Relaxed structures: ScAg2O4

In ScAg2O4, a fraction x of the Sc atoms was replaced by Lu. Every composition used one cell of 14 atoms with 2 of these sites, and the atoms and the lattice relaxed.

LuScAg4O8 (I-4), relaxed in PBEsol (VASP):
{"group": "I-4", "cell": {"a": 5.774, "c": 9.809}, "sites": [["Ag", "8g", 0.0029, 0.2515, 0.1246], ["Lu", "2d", 0, 0.5, 0.75], ["O", "8g", 0.1551, 0.8264, 0.3091], ["O", "8g", 0.1716, 0.3258, 0.9432], ["Sc", "2b", 0, 0, 0.5]]}

LuAg2O4 (I41/a), relaxed in PBEsol (VASP):
{"group": "I4_1/a", "origin": 2, "cell": {"a": 5.83, "c": 9.907}, "sites": [["Ag", "8d", 0, 0, 0.5], ["Lu", "4a", 0, 0.25, 0.125], ["O", "16f", 0.1594, 0.071, 0.3177]]}
